Relaxed structures: ThGeSe

One point defect at a time was put into ThGeSe: Se vacancy; Th vacancy. The perfect cell has 30 atoms. Its lattice was held, and the atoms relaxed.

A neutral Th vacancy in ThGeSe (I4/mmm), 30-atom cell, relaxed in r2SCAN:
{"group": "I4", "cell": {"a": 9.083, "c": 17.633}, "sites": [["Ge", "4b", 0, 0.5, 0.4003], ["Ge", "8c", 0.099, 0.8039, 0.401], ["Ge", "8c", 0.1005, 0.7958, 0.8993], ["Se", "2a", 0, 0, 0.0871], ["Se", "2a", 0, 0, 0.7134], ["Se", "8c", 0.1014, 0.3001, 0.5872], ["Se", "8c", 0.1022, 0.3087, 0.2114], ["Th", "2a", 0, 0, 0.536], ["Th", "8c", 0.0997, 0.298, 0.0373], ["Th", "8c", 0.1101, 0.304, 0.7631]]}

A neutral Th vacancy in ThGeSe (I4/mmm), 30-atom cell, relaxed in PBEsol:
{"group": "I4", "cell": {"a": 8.973, "c": 17.4}, "sites": [["Ge", "4b", 0, 0.5, 0.1002], ["Ge", "8c", 0.0981, 0.8043, 0.6004], ["Ge", "8c", 0.1003, 0.7968, 0.0993], ["Se", "2a", 0, 0, 0.2873], ["Se", "2a", 0, 0, 0.9141], ["Se", "8c", 0.1004, 0.3003, 0.7866], ["Se", "8c", 0.1014, 0.3049, 0.4122], ["Th", "2a", 0, 0, 0.737], ["Th", "8c", 0.0996, 0.2978, 0.2377], ["Th", "8c", 0.1076, 0.3038, 0.9626]]}
